Relaxed structures: YReRu2Si2

In YReRu2Si2, every Ru atom was replaced by Fe, Rh, Os or Ir. Each began in the structure of YReRu2Si2, and the atoms and the lattice relaxed within its symmetry.

YReRu2Si2 (Cmmm), relaxed in optB88-vdW (SIESTA):
{"group": "Cmmm", "cell": {"a": 5.602, "b": 9.348, "c": 3.794}, "sites": [["Re", "2c", 0, 0.5, 0.5], ["Ru", "4f", 0.25, 0.25, 0.5], ["Si", "4i", 0, 0.3279, 0], ["Y", "2a", 0, 0, 0]]}

YReFe2Si2 (Cmmm), spin-polarized, relaxed in optB88-vdW (SIESTA):
{"group": "Cmmm", "cell": {"a": 5.106, "b": 9.429, "c": 3.756}, "sites": [["Fe", "4f", 0.25, 0.25, 0.5], ["Re", "2c", 0, 0.5, 0.5], ["Si", "4i", 0, 0.3212, 0], ["Y", "2a", 0, 0, 0]]}

YReRh2Si2 (Cmmm), unstable to distortion according to a learned potential, relaxed in optB88-vdW (SIESTA):
{"group": "Cmmm", "cell": {"a": 5.517, "b": 9.907, "c": 3.645}, "sites": [["Re", "2c", 0, 0.5, 0.5], ["Rh", "4f", 0.25, 0.25, 0.5], ["Si", "4i", 0, 0.3302, 0], ["Y", "2a", 0, 0, 0]]}

YReOs2Si2 (Cmmm), relaxed in optB88-vdW (SIESTA):
{"group": "Cmmm", "cell": {"a": 5.605, "b": 9.282, "c": 3.849}, "sites": [["Os", "4f", 0.25, 0.25, 0.5], ["Re", "2c", 0, 0.5, 0.5], ["Si", "4i", 0, 0.3278, 0], ["Y", "2a", 0, 0, 0]]}

YReIr2Si2 (Cmmm), unstable to distortion according to a learned potential, relaxed in optB88-vdW (SIESTA):
{"group": "Cmmm", "cell": {"a": 5.543, "b": 9.68, "c": 3.74}, "sites": [["Ir", "4f", 0.25, 0.25, 0.5], ["Re", "2c", 0, 0.5, 0.5], ["Si", "4i", 0, 0.3327, 0], ["Y", "2a", 0, 0, 0]]}

YReFe2Si2 (Cmmm), held on the lattice of YReRu2Si2, spin-polarized, relaxed in PBE (VASP):
{"group": "Cmmm", "cell": {"a": 5.579, "b": 9.329, "c": 3.782}, "sites": [["Fe", "4f", 0.25, 0.25, 0.5], ["Re", "2c", 0, 0.5, 0.5], ["Si", "4i", 0, 0.3238, 0], ["Y", "2a", 0, 0, 0]]}

YReFe2Si2 (Cmmm), held on the lattice of YReRu2Si2, spin-polarized, relaxed in optB88-vdW (SIESTA):
{"group": "Cmmm", "cell": {"a": 5.602, "b": 9.351, "c": 3.793}, "sites": [["Fe", "4f", 0.25, 0.25, 0.5], ["Re", "2c", 0, 0.5, 0.5], ["Si", "4i", 0, 0.3242, 0], ["Y", "2a", 0, 0, 0]]}
